Relaxed structures: Mn2Fe5Ni7

The amount of Co in Mn2Fe5Ni7 was varied, by putting it in place of one Ni atom (site 1 of 4) in cells of 28 and 14 atoms. In each cell the atoms and the lattice relaxed.

Mn2Fe5Ni7 (P4/mmm), spin-polarized, relaxed in r2SCAN (doubtful):
{"group": "P4/mmm", "cell": {"a": 2.587, "c": 24.085}, "sites": [["Fe", "1a", 0, 0, 0], ["Fe", "2g", 0, 0, 0.1422], ["Fe", "2g", 0, 0, 0.429], ["Mn", "2g", 0, 0, 0.2856], ["Ni", "1d", 0.5, 0.5, 0.5], ["Ni", "2h", 0.5, 0.5, 0.0714], ["Ni", "2h", 0.5, 0.5, 0.2123], ["Ni", "2h", 0.5, 0.5, 0.3588]]}

Co substituting for Ni (site 1 of 4) in Mn2Fe5Ni7 (P4/mmm), 7.14% Co, spin-polarized, relaxed in PBEsol:
28
Lattice="-2.4505 2.4505 0 -2.4505 -2.4505 0 2.4505 0 24.766" pbc="T T T"
Ni -1.225 -1.225 1.754
Ni -1.225 1.225 1.754
Fe -2.451 0 3.527
Fe 0 0 3.527
Ni -1.225 -1.225 5.326
Ni -1.225 1.225 5.325
Mn -2.451 0 7.079
Mn 0 0 7.079
Ni -1.225 -1.225 8.834
Ni -1.225 1.225 8.834
Fe -2.451 0 10.632
Fe 0 0 10.632
Ni -1.225 -1.225 12.41
Ni -1.225 1.225 12.411
Fe -2.451 0 14.182
Fe 0 0 14.182
Ni -1.225 -1.225 15.975
Ni -1.225 1.225 15.986
Mn -2.451 0 17.732
Mn 0 0 17.732
Co -1.225 -1.225 19.39
Ni -1.225 1.225 19.415
Fe -2.451 0 21.187
Fe 0 0 21.187
Ni -1.225 -1.225 22.962
Ni -1.225 1.225 22.956
Fe -2.451 0 24.74
Fe 0 0 24.74

Co substituting for Ni (site 1 of 4) in Mn2Fe5Ni7 (P4/mmm), 7.14% Co, spin-polarized, relaxed in r2SCAN (doubtful):
28
Lattice="-2.6238 2.6238 0 -2.6238 -2.6238 0 2.6238 0 23.5131" pbc="T T T"
Ni -1.312 -1.312 1.654
Ni -1.312 1.312 1.656
Fe -2.624 0 3.324
Fe 0 0 3.324
Ni -1.312 -1.312 4.98
Ni -1.312 1.312 4.981
Mn -2.624 0 6.713
Mn 0 0 6.713
Ni -1.312 -1.312 8.446
Ni -1.312 1.312 8.445
Fe -2.624 0 10.102
Fe 0 0 10.102
Ni -1.312 -1.312 11.771
Ni -1.312 1.312 11.781
Fe -2.624 0 13.462
Fe 0 0 13.462
Ni -1.312 -1.312 15.144
Ni -1.312 1.312 15.113
Mn -2.624 0 16.839
Mn 0 0 16.839
Ni -1.312 1.312 18.527
Co -1.312 -1.312 18.58
Fe -2.624 0 20.127
Fe 0 0 20.127
Ni -1.312 -1.312 21.766
Ni -1.312 1.312 21.769
Fe -2.624 0 23.476
Fe 0 0 23.476

Co substituting for Ni (site 1 of 4) in Mn2Fe5Ni7 (P4/mmm), 14.3% Co, spin-polarized, relaxed in PBEsol:
14
Lattice="2.4498 0 0 0 2.4498 0 0 0 24.7398" pbc="T T T"
Ni 1.225 1.225 1.743
Fe 0 0 3.516
Ni 1.225 1.225 5.317
Mn 0 0 7.072
Ni 1.225 1.225 8.829
Fe 0 0 10.629
Ni 1.225 1.225 12.408
Fe 0 0 14.18
Ni 1.225 1.225 15.973
Mn 0 0 17.743
Co 1.225 1.225 19.367
Fe 0 0 21.147
Ni 1.225 1.225 22.922
Fe 0 0 24.702
